Computed properties of La2NiScO6 (P4/mmm)

La2NiScO6 was modelled from La2FeAlO6 (P4/mmm; itself made from LaAlO3 by substitution) by replacing Fe by Sc, then replacing Sc by Ti, then replacing Ti by Ni, then replacing Al by Sc.

How was it computed?
Structure relaxed by PBEsol in the program VASP. Relaxed separately: the machine-learned potential MACE-MPA-0.

Computing times, on virtual CPUs of a shared server
Method | k-points | One run
PBEsol (VASP) | 8×8×4 | 3.5 min on 4 CPUs
MACE-MPA-0 | n/a | under 1 s on 1 CPU
One run is the wall time to compute the 10-atom cell from scratch, at fixed geometry with those k-points, plus any analysis of its bands, orbitals and charges, which differs between methods.

A machine-learned potential finds that this structure, once disturbed, distorts and gains at least 108 meV per atom. The density of states is a broadened average over interpolated bands, and can be 20% or more from the value at the Fermi level itself. The orbitals' densities at the program's own Fermi level add up to more than the PBEsol density of states. Two such values in three are over 10% too low, and some by half. In a related crystal, the spin moment per atom still moved on a denser k-mesh. PBEsol often misses the gap of magnetic compounds like this one. The spins were started parallel, and another order may lie lower.

Where are the atoms?
The crystal is tetragonal (P4/mmm). Its primitive cell in extended XYZ format, in Å:
10
Lattice="3.9406 0 0 0 3.9406 0 0 0 7.6803" pbc="T T T"
O 0 1.97 0
O 0 0 1.809
O 1.97 0 0
O 0 1.97 3.84
O 0 0 5.872
O 1.97 0 3.84
Sc 0 0 3.84
Ni 0 0 0
La 1.97 1.97 1.834
La 1.97 1.97 5.846

What does the calculation predict?
Method | Formation energy (eV/atom) | Spin moment per atom (μB) | Volume per atom (Å³) | Density of states at E_F (states/eV per atom)
PBEsol | −2.863 | 0.02 | 11.93 | 0.09
MACE-MPA-0 | n/a | n/a | 12.52 | n/a

It has no band gap in PBEsol, and the states at the Fermi level are mainly Ni d and O p.

What is known of its stability?
At 0 K, MACE-MPA-0 finds it unstable, with imaginary vibration at the zone centre (down to 92i cm⁻¹).